Relaxed structures: SnGeSe4

In a sheet of SnGeSe4, every Se atom was replaced by O, S or Te. Each began in the structure of SnGeSe4, and the atoms and the in-plane lattice relaxed within its symmetry.

A sheet of SnGeO4, relaxed in PBE (GPAW):
6
Lattice="0 -5.3098 0 3.0636 0 0 0 0 15.4565" pbc="T T F"
O 1.532 -4.316 6.727
O 0 -1.857 6.738
Ge 1.532 -2.655 7.728
Sn 0 0 7.728
O 0 -3.453 8.718
O 1.532 -0.994 8.73

A sheet of SnGeS4, relaxed in PBE (GPAW):
6
Lattice="0 -6.1996 0 3.5715 0 0 0 0 15.9748" pbc="T T F"
S 1.786 -5.065 6.533
S 0 -2.15 6.569
Ge 1.786 -3.1 7.987
Sn 0 0 7.987
S 0 -4.049 9.406
S 1.786 -1.134 9.441

A sheet of SnGeTe4, relaxed in PBE (GPAW):
6
Lattice="0 -6.9599 0 3.9553 0 0 0 0 16.4107" pbc="T T F"
Te 1.978 -5.719 6.416
Te 0 -2.398 6.475
Ge 1.978 -3.48 8.205
Sn 0 0 8.205
Te 0 -4.562 9.936
Te 1.978 -1.241 9.994

A sheet of SnGeS4, held on the lattice of SnGeSe4, relaxed in PBE (GPAW):
6
Lattice="0 -6.5039 0 3.7523 0 0 0 0 16.164" pbc="T T F"
S 1.876 -5.316 6.691
S 0 -2.254 6.71
Ge 1.876 -3.252 8.082
Sn 0 0 8.082
S 0 -4.25 9.454
S 1.876 -1.188 9.473
